Relaxed structures: CaNi3Si2

Biaxial strain was applied to CaNi3Si2 in the (10-10) plane. Positive strain is tensile. Indices refer to the conventional cell of the ordered crystal (P6/mmm). The atoms and the rest of the lattice relaxed, so that the only stress is the imposed one.

CaNi3Si2 (P6/mmm), relaxed in PBEsol (VASP):
{"group": "P6/mmm", "cell": {"a": 5.143, "c": 3.578}, "sites": [["Ca", "1a", 0, 0, 0], ["Ni", "3g", 0, 0.5, 0.5], ["Si", "2c", "1/3", "2/3", 0]]}

CaNi3Si2 (P6/mmm), -2% biaxial strain in the (10-10) plane, relaxed in r2SCAN (VASP):
{"group": "Cmmm", "cell": {"a": 5.074, "b": 9.132, "c": 3.5}, "sites": [["Ca", "2a", 0, 0, 0], ["Ni", "2c", 0, 0.5, 0.5], ["Ni", "4f", 0.25, 0.25, 0.5], ["Si", "4i", 0, 0.3321, 0]]}

CaNi3Si2 (P6/mmm), -2% biaxial strain in the (10-10) plane, relaxed in PBEsol (VASP):
{"group": "Cmmm", "cell": {"a": 5.04, "b": 9.068, "c": 3.506}, "sites": [["Ca", "2a", 0, 0, 0], ["Ni", "2c", 0, 0.5, 0.5], ["Ni", "4f", 0.25, 0.25, 0.5], ["Si", "4i", 0, 0.3324, 0]]}

CaNi3Si2 (P6/mmm), -1% biaxial strain in the (10-10) plane, relaxed in r2SCAN (VASP):
{"group": "Cmmm", "cell": {"a": 5.126, "b": 9.047, "c": 3.535}, "sites": [["Ca", "2a", 0, 0, 0], ["Ni", "2c", 0, 0.5, 0.5], ["Ni", "4f", 0.25, 0.25, 0.5], ["Si", "4i", 0, 0.3327, 0]]}

CaNi3Si2 (P6/mmm), -1% biaxial strain in the (10-10) plane, relaxed in PBEsol (VASP):
{"group": "Cmmm", "cell": {"a": 5.091, "b": 8.985, "c": 3.542}, "sites": [["Ca", "2a", 0, 0, 0], ["Ni", "2c", 0, 0.5, 0.5], ["Ni", "4f", 0.25, 0.25, 0.5], ["Si", "4i", 0, 0.3328, 0]]}

CaNi3Si2 (P6/mmm), +1% biaxial strain in the (10-10) plane, relaxed in r2SCAN (VASP):
{"group": "Cmmm", "cell": {"a": 5.229, "b": 8.893, "c": 3.607}, "sites": [["Ca", "2a", 0, 0, 0], ["Ni", "2c", 0, 0.5, 0.5], ["Ni", "4f", 0.25, 0.25, 0.5], ["Si", "4i", 0, 0.3342, 0]]}

CaNi3Si2 (P6/mmm), +1% biaxial strain in the (10-10) plane, relaxed in PBEsol (VASP):
{"group": "Cmmm", "cell": {"a": 5.194, "b": 8.833, "c": 3.614}, "sites": [["Ca", "2a", 0, 0, 0], ["Ni", "2c", 0, 0.5, 0.5], ["Ni", "4f", 0.25, 0.25, 0.5], ["Si", "4i", 0, 0.3341, 0]]}

CaNi3Si2 (P6/mmm), +2% biaxial strain in the (10-10) plane, relaxed in r2SCAN (VASP):
{"group": "Cmmm", "cell": {"a": 5.281, "b": 8.818, "c": 3.642}, "sites": [["Ca", "2a", 0, 0, 0], ["Ni", "2c", 0, 0.5, 0.5], ["Ni", "4f", 0.25, 0.25, 0.5], ["Si", "4i", 0, 0.3355, 0]]}

CaNi3Si2 (P6/mmm), +2% biaxial strain in the (10-10) plane, relaxed in PBEsol (VASP):
{"group": "Cmmm", "cell": {"a": 5.246, "b": 8.757, "c": 3.649}, "sites": [["Ca", "2a", 0, 0, 0], ["Ni", "2c", 0, 0.5, 0.5], ["Ni", "4f", 0.25, 0.25, 0.5], ["Si", "4i", 0, 0.3352, 0]]}

CaNi3Si2 (P6/mmm), +2% biaxial strain in the (10-10) plane, other dimensions held, relaxed in r2SCAN (VASP):
{"group": "Cmmm", "cell": {"a": 5.281, "b": 8.968, "c": 3.642}, "sites": [["Ca", "2a", 0, 0, 0], ["Ni", "2c", 0, 0.5, 0.5], ["Ni", "4f", 0.25, 0.25, 0.5], ["Si", "4i", 0, 0.3344, 0]]}

CaNi3Si2 (P6/mmm), +2% biaxial strain in the (10-10) plane, other dimensions held, relaxed in PBEsol (VASP):
{"group": "Cmmm", "cell": {"a": 5.246, "b": 8.908, "c": 3.649}, "sites": [["Ca", "2a", 0, 0, 0], ["Ni", "2c", 0, 0.5, 0.5], ["Ni", "4f", 0.25, 0.25, 0.5], ["Si", "4i", 0, 0.3343, 0]]}
